Al2InGaP3Sb (Amm2)

Al2InGaP3Sb was built from In3GaP3Sb (Amm2; itself made from InP by substitution) by replacing 66.7% of the In by Al in an ordered pattern.

How was it computed?
Structure relaxed by HSE06 in our DFT code. Relaxed separately: r2SCAN (our DFT code) and r2SCAN+rVV10+SOC (our DFT code).

Computing times, on virtual CPUs of a shared AMD EPYC server
Method | k-points | One run
HSE06 (our DFT code) | 6×4×4 | 60 s on 2 CPUs
r2SCAN (our DFT code) | 6×4×4 | 53 s on 1 CPU
r2SCAN+rVV10+SOC (our DFT code) | 6×4×4 | 52 s on 2 CPUs
One run is the wall time to compute the 8-atom cell from scratch, at fixed geometry with those k-points, plus any analysis of its bands, orbitals and charges, which differs between methods.

The formation energy's elemental references include orthorhombic P.

Where are the atoms?
data_Al2InGaP3Sb
_symmetry_space_group_name_H-M 'Amm2'
_symmetry_Int_Tables_number 38
_cell_length_a 4.059
_cell_length_b 8.145
_cell_length_c 11.478
_cell_angle_alpha 90
_cell_angle_beta 90
_cell_angle_gamma 90
loop_
_atom_site_label
_atom_site_fract_x
_atom_site_fract_y
_atom_site_fract_z
P1 0.5 0.2404 0.1304
P2 0 0 0.365
Ga1 0.5 0 0.0135
Al1 0 0.2346 0.2434
In1 0.5 0 0.4999
Sb1 0 0 0.8739

What does the calculation predict?
Property | Method and value
Band gap (eV) | HSE06 gives 1.32, r2SCAN gives 1.01, r2SCAN+rVV10+SOC gives 0.96
Formation energy (eV/atom) | HSE06 gives −0.460, r2SCAN gives −0.472, r2SCAN+rVV10+SOC gives −0.453
Volume per atom (Å³) | HSE06 gives 23.71, r2SCAN gives 23.73, r2SCAN+rVV10+SOC gives 23.52
Bulk modulus (GPa) | HSE06 gives 74, r2SCAN gives 74

In HSE06 the gap is direct. vdW-DF3-opt1 typically makes a semiconductor's gap 1.2 eV too narrow. VdW-DF3-opt1 in the program Quantum ESPRESSO disagrees on the band gap, giving 0.60 eV. PBEsol in our DFT code disagrees on the formation energy, giving −0.323 eV/atom.

What is known of its stability?
At 0 K, PBEsol in our DFT code finds no imaginary vibration at the zone centre. Its HSE06 energy of mixing from In3GaP3Sb and Al3GaP3Sb in the Amm2 structure is −10 meV/atom.